Computed properties of YSc2Hf3C3N3 (Cm)

YSc2Hf3C3N3 was derived from YSc2Hf3N6 (C2/m) by replacing 50% of the N by C in an ordered pattern.

r2SCAN: meta-GGA DFT (VASP), gave the structure
HSE06: hybrid DFT (VASP), at the r2SCAN geometry
PBEsol: plane-wave DFT (VASP), relaxed for itself

Computing times, on virtual CPUs of a shared Intel Xeon server
Method | k-points | One run
r2SCAN (VASP) | 7×7×6 | not given
r2SCAN (GPAW) | 7×7×6 | 29 min on 8 CPUs
PBEsol (VASP) | 7×7×6 | not given
TM (VASP) | 7×7×6 | not given
HSE06 (VASP) | 6×6×6 | not given
One run is the wall time to compute the 12-atom cell from scratch, at fixed geometry with those k-points, plus any analysis of its bands, orbitals and charges, which differs between methods. HSE06 (VASP) takes its exact exchange from every second k-point along each axis.

The formation energy's elemental references include diamond-cubic C. HSE06 tends to make a metal's bands too wide and its moments too large, so a GGA is often nearer to measurement. The density of states is a broadened average over interpolated bands, and can be 20% or more from the value at the Fermi level itself.

The crystal is monoclinic (Cm). Its primitive cell in POSCAR format:
YSc2Hf3C3N3
1.0
0.9454 -2.6837 -4.9207
0.9454 -2.6837 4.9207
-5.7214 0.0035 0
C N Sc Y Hf
3 3 2 1 3
Direct
0.253 0.253 0.7379
0.0875 0.4288 0.2634
0.4288 0.0875 0.2634
0.7484 0.7484 0.266
0.9121 0.572 0.7355
0.572 0.9121 0.7355
0.6666 0.3336 0.0021
0.3336 0.6666 0.0021
0.9915 0.9915 0.9971
0.4974 0.4974 0.4962
0.8366 0.1727 0.5004
0.1727 0.8366 0.5004

At 0 K, the machine-learned potential PET-OMAD-S finds no imaginary vibration at the zone centre. Its r2SCAN energy of mixing from YSc2Hf3N6 and YSc2Hf3C6 in the C2/m structure is −122 meV/atom.

Formation energy (eV/atom): r2SCAN gives −1.551, PBEsol gives −1.417
Volume per atom (Å³): r2SCAN gives 12.59, PBEsol gives 12.30
Density of states within 0.4 eV of E_F (states/eV per atom): r2SCAN gives 0.10, HSE06 gives 0.06, PBEsol gives 0.14

It has no band gap in r2SCAN. It has none in HSE06 either.